Sr4PtAu (P4/mmm)

This crystal was modelled from Sr4IrAu (P4/mmm) by replacing Ir by Pt.

The geometry is from r2SCAN (our DFT code, 500 eV cutoff) under symmetry constraints. Values from PBEsol (our DFT code) follow a separate relaxation.

Computing times, on virtual CPUs of a shared AMD EPYC server
Method | k-points | One run
r2SCAN (our DFT code) | 7×7×5 | 55 s on 1 CPU
PBEsol (our DFT code) | 7×7×5 | 29 s on 1 CPU
LAK (VASP) | 7×7×5 | not given
HSE06 (our DFT code) | 6×6×4 | 61 s on 4 CPUs
HISS (our DFT code) | 6×6×4 | 63 s on 4 CPUs
One run is the wall time to compute the 6-atom cell from scratch, at fixed geometry with those k-points, plus any analysis of its bands, orbitals and charges, which differs between methods.

The plasma energy is the unscreened one, from the bands' slopes on the Fermi surface, which was sampled on a fine grid of its own, and not on the k-mesh. It is not the plasmon's energy, which is shifted by transitions between bands. Among metals that have been measured, Drude fits to optical data mostly come within 10% of such values for simple and noble metals. They are up to about 40% lower for transition metals and their compounds, and lower still for strongly correlated ones. The mean over directions is a root mean square. Spin-orbit coupling can matter with Au and Pt: in tests on metals with 5d elements, it lowered the plasma energy by 5% typically and 17% at most. The resistivity is only the part that phonons cause in a perfect, ordered crystal, by the Boltzmann equation with harmonic phonons and no thermal expansion. In tests, half of 74 compounds measured 1.1 to 2 times r2SCAN's value, or 1.2 to 2.1 times PBEsol's, in part from their defects. A quarter measured more, carbides often several times as much, and a few about a third less than was computed. Spin-orbit coupling is left out, and can matter with Au or Pt: in tests with Ta, W, Re, Ir and Pt, leaving it out put the resistivity 4 to 36% low. The mean over directions is the inverse of the mean conductivity, and is near a polycrystal's value.

The crystal is tetragonal (P4/mmm). Its primitive cell in POSCAR format:
Sr4PtAu
1.0
5.2904 0 0
0 5.2904 0
0 0 7.5117
Sr Pt Au
4 1 1
Direct
0 0.5 0.2425
0 0.5 0.7575
0.5 0 0.2425
0.5 0 0.7575
0 0 0
0.5 0.5 0.5

Property | Method and value
Formation energy (eV/atom) | r2SCAN gives −0.626, PBEsol gives −0.543
Volume per atom (Å³) | r2SCAN gives 35.04, PBEsol gives 33.78
Resistivity from phonons at 300 K (mean over directions), in μΩ cm | r2SCAN gives 43.4, PBEsol gives 33.4
Drude plasma energy (mean over directions), in eV | r2SCAN gives 3.12, PBEsol gives 3.22

It has no band gap in r2SCAN. It has none in HSE06 or HISS either. r2SCAN-L in the program VASP has no result, as it failed a test of convergence.

At 0 K, r2SCAN finds no imaginary vibration in a supercell of 48 atoms.